Crystal record: FeCoPdMn (Pmmm)

This crystal was derived from FeCoPdNi (Pmmm; itself made from Ni3Fe by substitution) by replacing Ni by Mn.

How was it computed?
PBEsol: plane-wave DFT (GPAW), gave the structure
SevenNet-0: machine-learned potential, relaxed for itself
revPBE: all-electron DFT (FLEUR), at the PBEsol geometry

Computing times, on virtual CPUs of a shared server
Method | k-points | One run
PBEsol (GPAW) | 10×10×10 | 8.2 min on 8 CPUs
revPBE (FLEUR) | 10×10×10 | not given
SevenNet-0 | n/a | under 1 s on 1 CPU
One run is the wall time to compute the 4-atom cell from scratch, at fixed geometry with those k-points, plus any analysis of its bands, orbitals and charges, which differs between methods.

A machine-learned potential finds that this structure, once disturbed, distorts and gains at least 76 meV per atom. The density of states is a broadened average over interpolated bands, and can be 20% or more from the value at the Fermi level itself. The formation energy's elemental references include antiferromagnetic fcc Mn. The Fermi velocity is from interpolated bands, which at times puts it 10 to 20% too low. The spins were started parallel, and another order may lie lower.

Where are the atoms?
The crystal is orthorhombic (Pmmm). Its primitive cell in POSCAR format:
FeCoPdMn
1.0
3.6274 0 0
0 3.6323 0
0 0 3.5953
Fe Co Mn Pd
1 1 1 1
Direct
0 0 0
0.5 0 0.5
0.5 0.5 0
0 0.5 0.5

What does the calculation predict?
Property | PBEsol | SevenNet-0 | revPBE
Formation energy (eV/atom) | 0.138 | 0.037 | n/a
Spin moment per atom (μB) | 1.34 | n/a | 1.61
Volume per atom (Å³) | 11.84 | 12.23 | n/a
Bulk modulus (GPa) | n/a | 191 | n/a
Density of states at E_F (states/eV per atom) | 1.59 | n/a | 1.54
Mean Fermi velocity (10⁵ m/s) | 2.5 | n/a | 2.6

It has no band gap in PBEsol, and the states at the Fermi level are mainly Mn d, Co d and Fe d. PBEsol in the program VASP has no result, as it relaxes the crystal to another structure.

What is known of its stability?
At 0 K, SevenNet-0 finds it unstable, with imaginary vibration in a supercell of 32 atoms (down to 49i cm⁻¹). In PBEsol it is unstable against its elements.